Relaxed structures: LaCu2InO4

The amount of N in strained LaCu2InO4 was varied, by putting it in place of one O atom (2-fold site) in cells of 32, 16 and 8 atoms. In each cell the atoms and the lattice normal to the strained plane relaxed.

LaCu2InO4 (C2/m), under +2% of biaxial strain in the (001) plane (on the ordered crystal's own axes), relaxed in PBE:
{"group": "C2/m", "cell": {"a": 11.924, "b": 3.716, "c": 6.145, "beta": 102.26}, "sites": [["Cu", "4i", 0.2498, 0, 0.2891], ["In", "2c", 0, 0, 0.5], ["La", "2b", 0, 0.5, 0], ["O", "4i", 0.0912, 0, 0.2258], ["O", "4i", 0.0937, 0.5, 0.6794]]}

N substituting for O (2-fold site) in LaCu2InO4 (C2/m), under +2% of biaxial strain in the (001) plane (on the ordered crystal's own axes), 6.25% N, spin-polarized, relaxed in PBE:
32
Lattice="-2.2739 3.1837 6.0193 -0.0626 -3.9118 6.0193 11.3828 3.5475 -0.1503" pbc="T T T"
La 5.71 1.78 -0.045
O 0.78 0.243 1.35
Cu 2.511 0.783 1.72
O 4.246 1.323 1.843
In -0.584 -0.182 3.005
In 5.708 -0.167 2.981
In 4.602 3.38 2.981
N 6.015 1.875 3.956
O 0.805 -1.692 4.063
O -0.299 1.85 4.063
Cu 7.714 2.404 4.08
Cu 2.554 -1.176 4.244
Cu 1.434 2.419 4.244
O 9.439 2.942 4.521
O 4.275 -0.658 4.617
O 3.144 2.971 4.617
La 4.421 1.378 5.919
La -0.597 -2.133 6.025
La -1.703 1.416 6.025
O 5.843 -0.073 7.259
O 4.767 3.379 7.259
O -0.385 -0.12 7.373
Cu 7.572 0.431 7.629
Cu 6.476 3.947 7.629
Cu 1.346 0.419 7.755
O 9.322 0.959 7.803
O 8.216 4.507 7.803
O 3.088 0.962 7.927
In 9.617 2.997 8.871
O 4.816 1.501 10.046
Cu 6.556 2.043 10.208
O 8.286 2.582 10.555

N substituting for O (2-fold site) in LaCu2InO4 (C2/m), under +2% of biaxial strain in the (001) plane (on the ordered crystal's own axes), 12.5% N, spin-polarized, relaxed in PBE:
16
Lattice="6.2445 -0.0001 -0.0759 -2.2747 3.1857 6.0191 -0.0634 -3.9097 6.0163" pbc="T T T"
O 0.804 0.189 1.32
Cu 2.516 0.755 1.699
In -0.543 -0.166 3.05
N -0.257 1.88 4.023
O 0.831 -1.688 4.09
Cu 2.577 -1.178 4.263
O 4.296 -0.659 4.625
La 4.427 1.381 5.916
La -0.568 -2.12 6.06
O -0.394 -0.061 7.338
Cu 1.334 0.436 7.739
O 4.182 -2.594 7.844
O 3.083 0.956 7.919
In -1.714 -0.524 9.066
Cu 1.366 -1.468 10.167
O 3.068 -0.933 10.633

N substituting for O (2-fold site) in LaCu2InO4 (C2/m), under +2% of biaxial strain in the (001) plane (on the ordered crystal's own axes), 25% N, spin-polarized, relaxed in PBE:
8
Lattice="-1.1057 3.5477 0 1.1409 0.3556 -6.0288 -5.1383 -3.5475 0.047" pbc="T T T"
La 0.553 2.119 -6.015
O -4.293 0.608 -4.68
Cu -2.583 1.141 -4.27
O -0.853 1.68 -4.092
In -5.6 0.201 -2.895
N -4.226 -1.317 -1.935
Cu -2.54 -0.792 -1.757
O -0.852 -0.265 -1.298
